Relaxed structures: La2OSeF2

The amount of Bi in La2OSeF2 was varied, by putting it in place of one Se atom in cells of 36 and 24 atoms. In each cell the atoms and the lattice relaxed.

Bi substituting for Se in La2OSeF2 (R-3m), 16.7% Bi, spin-polarized, relaxed in r2SCAN:
36
Lattice="-6.2643 -3.6167 0.0222 -0.024 -7.1918 0.0111 2.0475 1.1821 15.1518" pbc="T T T"
F -4.176 -4.796 0.637
F 0.005 -4.782 0.564
F -2.073 -1.205 0.626
F -4.19 -7.205 1.551
F -0.018 -7.17 1.56
F -2.074 -3.609 1.56
La -2.134 -6.017 1.742
La -4.137 -2.416 1.731
La 0.007 -2.361 1.72
Se -4.236 -4.782 3.992
Bi -0.046 -4.812 3.998
Se -2.091 -1.263 3.981
La -4.186 -7.202 6.19
La -2.179 -3.613 6.188
La -0.05 -0.067 6.177
O -2.151 -6.027 6.811
O -4.209 -2.435 6.802
O -0.045 -2.414 6.791
O -2.135 -3.619 8.549
O -0.033 -0.026 8.538
O -4.22 -7.222 8.563
La -4.237 -9.617 9.183
La -2.134 -6.017 9.179
La -0.038 -2.423 9.16
Se -4.214 -4.821 11.219
Se -0.048 -4.813 11.209
Se -2.114 -1.226 11.208
La -4.214 -7.218 13.342
La -2.117 -3.615 13.324
La -0.021 -0.012 13.312
F -4.225 -9.614 13.527
F -2.131 -6.015 13.514
F -0.03 -2.413 13.504
F -0.055 -4.817 14.447
F -2.099 -1.229 14.443
F -4.21 -4.807 14.455

Bi substituting for Se in La2OSeF2 (R-3m), 16.7% Bi, spin-polarized, relaxed in PBEsol:
36
Lattice="-6.172 -3.5634 0 0 -7.1268 0 2.0573 1.1878 15.0251" pbc="T T T"
F -4.115 -4.751 0.613
F 0 -4.751 0.555
F -2.057 -1.188 0.613
F 0 -7.116 1.55
F -2.048 -3.569 1.55
F -4.124 -7.132 1.55
La -2.085 -5.955 1.71
La -4.087 -2.391 1.711
La 0 -2.344 1.711
Se -4.115 -4.751 3.945
Se -2.057 -1.188 3.945
Bi 0 -4.751 3.961
La -4.078 -7.106 6.121
La -2.094 -3.542 6.121
La 0 -0.042 6.121
O -2.059 -5.94 6.727
O -4.113 -2.376 6.727
O 0 -2.374 6.727
O -4.109 -7.123 8.475
O -2.063 -3.56 8.474
O 0 -0.007 8.474
La -4.12 -9.499 9.085
La -2.053 -5.936 9.085
La 0 -2.381 9.085
Se -0.003 -4.753 11.098
Se -4.115 -4.748 11.096
Se -2.055 -1.189 11.096
La -4.114 -7.126 13.19
La -2.058 -3.563 13.183
La 0 -0.001 13.183
F -4.115 -9.5 13.355
F -2.059 -5.94 13.355
F 0.002 -2.377 13.355
F -0.012 -4.758 14.302
F -4.115 -4.737 14.302
F -2.045 -1.195 14.302
